Relaxed structures: GaAl5As6

One point defect at a time was put into GaAl5As6: Al vacancy (site 1 of 3); Al vacancy (site 2 of 3); As-on-Al antisite (site 3 of 3). The perfect cell has 24 atoms. Its lattice was held, and the atoms relaxed.

A neutral Al vacancy (site 1 of 3) in GaAl5As6 (Pmm2), 24-atom cell, relaxed in PBEsol (VASP):
{"group": "Amm2", "cell": {"a": 12.061, "b": 8.034, "c": 11.341}, "sites": [["Al", "2a", 0, 0, 0.507], ["Al", "4c", 0.3247, 0, 0.9993], ["Al", "4c", 0.3321, 0, 0.5018], ["Al", "8f", 0.1622, 0.2424, 0.2492], ["As", "2b", 0.5, 0, 0.1215], ["As", "2b", 0.5, 0, 0.6261], ["As", "4c", 0.146, 0, 0.1123], ["As", "4c", 0.1672, 0, 0.6305], ["As", "4d", 0, 0.2491, 0.8827], ["As", "8f", 0.332, 0.2476, 0.3739], ["Ga", "4e", 0.5, 0.2482, 0.2499]]}

A neutral Al vacancy (site 2 of 3) in GaAl5As6 (Pmm2), 24-atom cell, relaxed in PBEsol (VASP):
23
Lattice="-4.0172 0 -5.6706 4.0172 0 -5.6706 0 -12.0608 0" pbc="T T T"
Al -1.972 -9.975 -8.503
Al 1.972 -9.975 -8.503
Ga -1.972 -6.111 -8.51
Ga 1.972 -6.111 -8.51
Al -2.004 -2.01 -8.498
Al 2.004 -2.01 -8.498
As 0 -9.779 -6.98
As 0 -6.314 -6.98
As 0 -2.014 -7.049
Al 0 -11.945 -5.676
Al 0 -4.139 -5.669
As -1.913 -8.03 -4.37
As 1.913 -8.03 -4.37
As -2.019 -12.034 -4.238
As 2.019 -12.034 -4.238
As -2.022 -4.05 -4.235
As 2.022 -4.05 -4.235
As 0 -10.04 -1.45
As 0 -6.036 -1.456
As 0 -2.008 -1.412
Al 0 -12.037 -0.005
Al 0 -8.036 -0.016
Al 0 -4.041 -0.008

A neutral As-on-Al antisite (site 3 of 3) in GaAl5As6 (Pmm2), 24-atom cell, relaxed in PBEsol (VASP):
24
Lattice="-4.0172 0 -5.6706 4.0172 0 -5.6706 0 -12.0608 0" pbc="T T T"
Al 2.009 -10.008 -8.491
Ga 2.009 -6.077 -8.5
As 0 -10.034 -7.094
As 0.002 -6.044 -7.099
As -0.103 -2.01 -7.009
Al 0.005 -12.027 -5.67
Al 4.012 -12.027 -5.67
Al -4.015 -8.037 -5.669
Al -0.002 -8.037 -5.669
Al 0.006 -4.055 -5.673
Al 4.011 -4.055 -5.673
As 2.009 -12.052 -4.255
As -2.009 -11.937 -4.296
As -2.009 -8.044 -4.267
As 2.009 -8.037 -4.259
As -2.009 -4.145 -4.302
As 2.009 -4.033 -4.256
Al 2.009 -2.013 -2.861
Al 2.009 -10.04 -2.836
Ga 2.009 -6.038 -2.836
As -2.009 -2.014 -2.838
As 0 -10.034 -1.423
As -0.002 -6.044 -1.429
As 0.103 -2.01 -1.339
